Relaxed structures: ScSb

In ScSb, a fraction x of the Sb atoms was replaced by As. Every composition used one cell of 8 atoms with 4 of these sites, and the atoms and the lattice relaxed.

Sc4Sb3As (Pm-3m), relaxed in LDA (GPAW):
{"group": "Pm-3m", "cell": {"a": 5.653}, "sites": [["As", "1b", 0.5, 0.5, 0.5], ["Sb", "3d", 0, 0, 0.5], ["Sc", "1a", 0, 0, 0], ["Sc", "3c", 0, 0.5, 0.5]]}

Sc2SbAs (P4/mmm), relaxed in PBEsol (VASP):
{"group": "P4/mmm", "cell": {"a": 3.978, "c": 5.629}, "sites": [["As", "1b", 0, 0, 0.5], ["Sb", "1c", 0.5, 0.5, 0], ["Sc", "1a", 0, 0, 0], ["Sc", "1d", 0.5, 0.5, 0.5]]}

Sc2SbAs (P4/mmm), relaxed in LDA (GPAW):
{"group": "P4/mmm", "cell": {"a": 3.931, "c": 5.562}, "sites": [["As", "1b", 0, 0, 0.5], ["Sb", "1c", 0.5, 0.5, 0], ["Sc", "1a", 0, 0, 0], ["Sc", "1d", 0.5, 0.5, 0.5]]}

Sc4SbAs3 (Pm-3m), relaxed in LDA (GPAW):
{"group": "Pm-3m", "cell": {"a": 5.462}, "sites": [["As", "3c", 0, 0.5, 0.5], ["Sb", "1a", 0, 0, 0], ["Sc", "1b", 0.5, 0.5, 0.5], ["Sc", "3d", 0, 0, 0.5]]}
